Crystal record: RbFeBO3 (P212121)

The starting structure is that of RbMgBO3 (P213), with Mg replaced by Fe.

VASP relaxed the atoms and the lattice in PBE+U, with PBE PAW potentials (B, O, Fe_pv, Rb_sv), a 520 eV cutoff, Gaussian smearing of 0.05 eV, U = 5.3 eV on Fe d and 3×3×3 k-points along the computed cell's own vectors. r2SCAN was run once at that geometry, with no U, from the same starting spins. The spins are collinear and spin–orbit coupling is left out, so no moment has an orbital part. An atom's moment is the part within a sphere round it, so the atoms' moments needn't add up to the cell's. In a test, such moments on V to Ni lay typically 0.2 to 0.4 μB from measured ordered moments. In a test, a search of spin orders like the one below ended with antiparallel spins for three in four known antiferromagnets, and with parallel ones for seven in eight ferromagnets.

Computing times, on virtual CPUs of a shared Intel Xeon server
Method | k-points | Work | Runs | Total CPU time
PBE+U (VASP) | 3×3×3 | 1 cell of 24 atoms, relaxed | 6 | 2 h
r2SCAN (VASP) | 3×3×3 | 1 cell of 24 atoms, fixed geometry | 1 | 51 min
A total includes any relaxation, mostly from another method's geometry, and further runs for band edges, spin states, other properties or references, whose cells and meshes can differ.

The relaxed crystal lies within 0.1 Å of the higher symmetry P213. In a test of crystals so near a higher symmetry, about one in twenty had stopped over 1 meV per atom short of its minimum. The PBE+U formation energy is against the pure elements, each relaxed by the same method but with no U on Fe. It includes the fitted corrections of Wang et al. (2021) that the Materials Project uses: −0.687 eV for each O and −2.256 eV for each Fe. In a test on known compounds, such values lay typically 0.05 eV per atom from measured enthalpies, and over 0.18 in one case of ten. It doesn't show whether the crystal is stable against other compounds.

The crystal is orthorhombic (P212121). Its 24-atom cell in JSON:
{"lattice_angstrom": [[7.1828, 0.0, 0.0], [0.0, 7.1505, 0.0], [0.0, 0.0, 7.1461]], "species": ["B", "B", "B", "B", "O", "O", "O", "O", "O", "O", "O", "O", "O", "O", "O", "O", "Fe", "Fe", "Fe", "Fe", "Rb", "Rb", "Rb", "Rb"], "fractional": [[0.1526, 0.3466, 0.6518], [0.3474, 0.6534, 0.1518], [0.8474, 0.8466, 0.8482], [0.6526, 0.1534, 0.3482], [0.0093, 0.338, 0.7816], [0.2186, 0.5091, 0.16], [0.838, 0.7163, 0.9912], [0.5093, 0.162, 0.2184], [0.7186, 0.9909, 0.84], [0.338, 0.7837, 0.0088], [0.9907, 0.838, 0.7184], [0.7814, 0.0091, 0.34], [0.162, 0.2163, 0.5088], [0.4907, 0.662, 0.2816], [0.2814, 0.4909, 0.66], [0.662, 0.2837, 0.4912], [0.1073, 0.6067, 0.8923], [0.6073, 0.8933, 0.1077], [0.8927, 0.1067, 0.6077], [0.3927, 0.3933, 0.3923], [0.6161, 0.3846, 0.8835], [0.1161, 0.1154, 0.1165], [0.8839, 0.6154, 0.3835], [0.3839, 0.8846, 0.6165]]}

Spin moments in μB, in the same order of atoms:
PBE+U: 0.00 0.00 0.00 0.00 0.00 0.00 0.04 0.00 0.00 0.04 0.00 0.00 −0.04 0.00 0.00 −0.04 3.74 3.74 −3.74 −3.74 0.00 0.00 0.00 0.00
r2SCAN: 0.00 0.00 0.00 0.00 0.00 0.01 0.06 0.00 0.01 0.06 0.00 −0.01 −0.06 0.00 −0.01 −0.06 3.61 3.61 −3.61 −3.61 0.00 0.00 0.00 0.00

Property | Method and value
Net spin moment of the 24-atom cell | PBE+U gives 0.00 μB, r2SCAN gives 0.00 μB
Formation energy | PBE+U gives −2.239 eV/atom
Volume | PBE+U gives 15.29 Å³ per atom

In PBE+U the state given has antiparallel spins that cancel, and a gap at the computed k-points. Its spins started with sizes of 5 μB on Fe. The crystal was first relaxed from a start with parallel spins, and two other patterns of signs were then tried at that geometry. The lower lay 25 meV per atom of Fe below the first state, so it was relaxed in its turn and is the one given. The first had parallel spins, with a net moment of 16.00 μB for this cell. An order that wasn't tried may lie lower. The relaxation kept the symmetry of the atoms and their starting spins. Any distortions of under 0.02 Å were then averaged out. The crystal started in the space group P213 and ended in P212121. That change may belong to this one state at 0 K, and need not be seen in a sample.